Relaxed structures: LaLuO3

One point defect at a time was put into LaLuO3: O vacancy (12-fold site); Lu vacancy. The perfect cell has 30 atoms. Its lattice was held, and the atoms relaxed.

A neutral O vacancy (12-fold site) in LaLuO3 (P-3m1), 30-atom cell, relaxed in PBEsol (VASP):
{"group": "P31m", "cell": {"a": 6.485, "c": 11.739}, "sites": [["La", "3c", 0, 0.3327, 0.6398], ["La", "3c", 0, 0.6586, 0.3664], ["Lu", "3c", 0, 0.3407, 0.1134], ["Lu", "3c", 0, 0.6694, 0.8836], ["O", "1a", 0, 0, 0.7694], ["O", "2b", "1/3", "2/3", 0.231], ["O", "2b", "1/3", "2/3", 0.7656], ["O", "3c", 0, 0.3267, 0.4266], ["O", "3c", 0, 0.3373, 0.9257], ["O", "3c", 0, 0.6638, 0.5764], ["O", "3c", 0, 0.6734, 0.0698]]}

A neutral Lu vacancy in LaLuO3 (P-3m1), 30-atom cell, spin-polarized, relaxed in PBEsol (VASP):
{"group": "P31m", "cell": {"a": 6.485, "c": 11.739}, "sites": [["La", "1a", 0, 0, 0.3508], ["La", "2b", "1/3", "2/3", 0.3624], ["La", "3c", 0, 0.6677, 0.639], ["Lu", "2b", "1/3", "2/3", 0.8843], ["Lu", "3c", 0, 0.6644, 0.111], ["O", "1a", 0, 0, 0.1053], ["O", "1a", 0, 0, 0.5775], ["O", "2b", "1/3", "2/3", 0.076], ["O", "2b", "1/3", "2/3", 0.5703], ["O", "3c", 0, 0.3504, 0.2379], ["O", "3c", 0, 0.3757, 0.754], ["O", "3c", 0, 0.6443, 0.9313], ["O", "3c", 0, 0.6758, 0.4256]]}
